Relaxed structures: AgCuCdSiSe4

A uniaxial stress strained AgCuCdSiSe4 along [110]. Positive strain is tensile. The atoms and the rest of the lattice relaxed, so that the only stress is the imposed one.

AgCuCdSiSe4 (I-4), relaxed in HSE06:
{"group": "I-4", "cell": {"a": 5.826, "c": 11.423}, "sites": [["Ag", "2a", 0, 0, 0], ["Cd", "2d", 0, 0.5, 0.75], ["Cu", "2b", 0, 0, 0.5], ["Se", "8g", 0.2063, 0.2642, 0.3717], ["Si", "2c", 0, 0.5, 0.25]]}

AgCuCdSiSe4 (I-4), relaxed in r2SCAN+D3(BJ):
{"group": "I-4", "cell": {"a": 5.803, "c": 11.177}, "sites": [["Ag", "2a", 0, 0, 0], ["Cd", "2d", 0, 0.5, 0.75], ["Cu", "2b", 0, 0, 0.5], ["Se", "8g", 0.2059, 0.2619, 0.3739], ["Si", "2c", 0, 0.5, 0.25]]}

AgCuCdSiSe4 (I-4), +1.2% uniaxial strain along [110], relaxed in HSE06:
{"group": "C2", "cell": {"a": 8.235, "b": 11.339, "c": 5.859, "beta": 134.64}, "sites": [["Ag", "2a", 0, 0.0013, 0], ["Cd", "2b", 0, 0.2507, 0.5], ["Cu", "2a", 0, 0.5007, 0], ["Se", "4c", 0.2067, 0.6275, 0.4706], ["Se", "4c", 0.2349, 0.8712, 0.9407], ["Si", "2b", 0, 0.7501, 0.5]]}

AgCuCdSiSe4 (I-4), +1.2% uniaxial strain along [110], relaxed in PBEsol:
{"group": "C2", "cell": {"a": 8.182, "b": 11.059, "c": 5.821, "beta": 134.65}, "sites": [["Ag", "2a", 0, 0.9987, 0], ["Cd", "2b", 0, 0.2493, 0.5], ["Cu", "2a", 0, 0.4993, 0], ["Se", "4c", 0.2079, 0.6249, 0.946], ["Se", "4c", 0.2391, 0.8766, 0.5306], ["Si", "2b", 0, 0.7499, 0.5]]}

AgCuCdSiSe4 (I-4), +1.2% uniaxial strain along [110], relaxed in r2SCAN:
{"group": "C2", "cell": {"a": 8.242, "b": 11.173, "c": 5.864, "beta": 134.62}, "sites": [["Ag", "2a", 0, 0.0018, 0], ["Cd", "2b", 0, 0.2509, 0.5], ["Cu", "2a", 0, 0.5004, 0], ["Se", "4c", 0.2055, 0.6255, 0.4671], ["Se", "4c", 0.2367, 0.873, 0.9417], ["Si", "2b", 0, 0.75, 0.5]]}

AgCuCdSiSe4 (I-4), +1.2% uniaxial strain along [110], relaxed in r2SCAN+D3(BJ):
{"group": "C2", "cell": {"a": 8.202, "b": 11.083, "c": 5.834, "beta": 134.62}, "sites": [["Ag", "2a", 0, 0.002, 0], ["Cd", "2b", 0, 0.2509, 0.5], ["Cu", "2a", 0, 0.5002, 0], ["Se", "4c", 0.2058, 0.6251, 0.467], ["Se", "4c", 0.237, 0.8733, 0.9425], ["Si", "2b", 0, 0.7499, 0.5]]}

AgCuCdSiSe4 (I-4), +2.4% uniaxial strain along [110], relaxed in HSE06:
{"group": "C2", "cell": {"a": 8.231, "b": 11.248, "c": 5.892, "beta": 134.27}, "sites": [["Ag", "2a", 0, 0.0028, 0], ["Cd", "2b", 0, 0.2511, 0.5], ["Cu", "2a", 0, 0.5012, 0], ["Se", "4c", 0.2067, 0.6266, 0.4703], ["Se", "4c", 0.234, 0.8708, 0.9393], ["Si", "2b", 0, 0.7502, 0.5]]}

AgCuCdSiSe4 (I-4), +2.4% uniaxial strain along [110], relaxed in PBEsol:
{"group": "C2", "cell": {"a": 8.181, "b": 10.965, "c": 5.855, "beta": 134.3}, "sites": [["Ag", "2a", 0, 0.0029, 0], ["Cd", "2b", 0, 0.2513, 0.5], ["Cu", "2a", 0, 0.5013, 0], ["Se", "4c", 0.2086, 0.6225, 0.4691], ["Se", "4c", 0.2373, 0.8747, 0.9449], ["Si", "2b", 0, 0.7503, 0.5]]}

AgCuCdSiSe4 (I-4), +2.4% uniaxial strain along [110], relaxed in r2SCAN:
{"group": "C2", "cell": {"a": 8.24, "b": 11.078, "c": 5.897, "beta": 134.26}, "sites": [["Ag", "2a", 0, 0.0036, 0], ["Cd", "2b", 0, 0.2514, 0.5], ["Cu", "2a", 0, 0.5008, 0], ["Se", "4c", 0.2054, 0.6245, 0.4666], ["Se", "4c", 0.2358, 0.8725, 0.9404], ["Si", "2b", 0, 0.7501, 0.5]]}

AgCuCdSiSe4 (I-4), +2.4% uniaxial strain along [110], relaxed in r2SCAN+D3(BJ):
{"group": "C2", "cell": {"a": 8.199, "b": 10.986, "c": 5.866, "beta": 134.26}, "sites": [["Ag", "2a", 0, 0.0038, 0], ["Cd", "2b", 0, 0.2517, 0.5], ["Cu", "2a", 0, 0.5007, 0], ["Se", "4c", 0.2059, 0.6242, 0.4666], ["Se", "4c", 0.236, 0.8728, 0.9412], ["Si", "2b", 0, 0.75, 0.5]]}

AgCuCdSiSe4 (I-4), +3.6% uniaxial strain along [110], relaxed in HSE06:
{"group": "C2", "cell": {"a": 8.228, "b": 11.157, "c": 5.926, "beta": 133.92}, "sites": [["Ag", "2a", 0, 0.004, 0], ["Cd", "2b", 0, 0.2513, 0.5], ["Cu", "2a", 0, 0.5019, 0], ["Se", "4c", 0.2067, 0.6257, 0.4702], ["Se", "4c", 0.2333, 0.8704, 0.938], ["Si", "2b", 0, 0.7506, 0.5]]}

AgCuCdSiSe4 (I-4), +3.6% uniaxial strain along [110], relaxed in PBEsol:
{"group": "C2", "cell": {"a": 8.181, "b": 10.866, "c": 5.89, "beta": 133.97}, "sites": [["Ag", "2a", 0, 0.0041, 0], ["Cd", "2b", 0, 0.2518, 0.5], ["Cu", "2a", 0, 0.502, 0], ["Se", "4c", 0.2086, 0.6215, 0.4691], ["Se", "4c", 0.2367, 0.8742, 0.9439], ["Si", "2b", 0, 0.7506, 0.5]]}

AgCuCdSiSe4 (I-4), +3.6% uniaxial strain along [110], relaxed in r2SCAN:
{"group": "C2", "cell": {"a": 8.238, "b": 10.982, "c": 5.931, "beta": 133.91}, "sites": [["Ag", "2a", 0, 0.0051, 0], ["Cd", "2b", 0, 0.2519, 0.5], ["Cu", "2a", 0, 0.5013, 0], ["Se", "4c", 0.2054, 0.6236, 0.4663], ["Se", "4c", 0.2349, 0.8721, 0.9392], ["Si", "2b", 0, 0.7503, 0.5]]}

AgCuCdSiSe4 (I-4), +3.6% uniaxial strain along [110], relaxed in r2SCAN+D3(BJ):
{"group": "C2", "cell": {"a": 8.198, "b": 10.886, "c": 5.9, "beta": 133.91}, "sites": [["Ag", "2a", 0, 0.0054, 0], ["Cd", "2b", 0, 0.2523, 0.5], ["Cu", "2a", 0, 0.5012, 0], ["Se", "4c", 0.2059, 0.6232, 0.4663], ["Se", "4c", 0.2352, 0.8723, 0.9401], ["Si", "2b", 0, 0.7502, 0.5]]}

AgCuCdSiSe4 (I-4), +3.6% uniaxial strain along [110], other dimensions held, relaxed in HSE06:
{"group": "C2", "cell": {"a": 8.24, "b": 11.426, "c": 5.932, "beta": 133.99}, "sites": [["Ag", "2a", 0, 0.0036, 0], ["Cd", "2b", 0, 0.251, 0.5], ["Cu", "2a", 0, 0.5017, 0], ["Se", "4c", 0.2064, 0.627, 0.4703], ["Se", "4c", 0.2329, 0.8695, 0.9373], ["Si", "2b", 0, 0.7505, 0.5]]}

AgCuCdSiSe4 (I-4), +3.6% uniaxial strain along [110], other dimensions held, relaxed in PBEsol:
{"group": "C2", "cell": {"a": 8.184, "b": 11.155, "c": 5.892, "beta": 133.99}, "sites": [["Ag", "2a", 0, 0.004, 0], ["Cd", "2b", 0, 0.2514, 0.5], ["Cu", "2a", 0, 0.5016, 0], ["Se", "4c", 0.2081, 0.6225, 0.4687], ["Se", "4c", 0.2364, 0.8737, 0.9432], ["Si", "2b", 0, 0.7506, 0.5]]}

AgCuCdSiSe4 (I-4), +3.6% uniaxial strain along [110], other dimensions held, relaxed in r2SCAN:
{"group": "C2", "cell": {"a": 8.249, "b": 11.265, "c": 5.939, "beta": 133.99}, "sites": [["Ag", "2a", 0, 0.0045, 0], ["Cd", "2b", 0, 0.2515, 0.5], ["Cu", "2a", 0, 0.5012, 0], ["Se", "4c", 0.205, 0.6248, 0.4663], ["Se", "4c", 0.2347, 0.8714, 0.9385], ["Si", "2b", 0, 0.7503, 0.5]]}

AgCuCdSiSe4 (I-4), +3.6% uniaxial strain along [110], other dimensions held, relaxed in r2SCAN+D3(BJ):
{"group": "C2", "cell": {"a": 8.206, "b": 11.179, "c": 5.908, "beta": 133.99}, "sites": [["Ag", "2a", 0, 0.0048, 0], ["Cd", "2b", 0, 0.2519, 0.5], ["Cu", "2a", 0, 0.5012, 0], ["Se", "4c", 0.2056, 0.6243, 0.4663], ["Se", "4c", 0.235, 0.8716, 0.9393], ["Si", "2b", 0, 0.7502, 0.5]]}
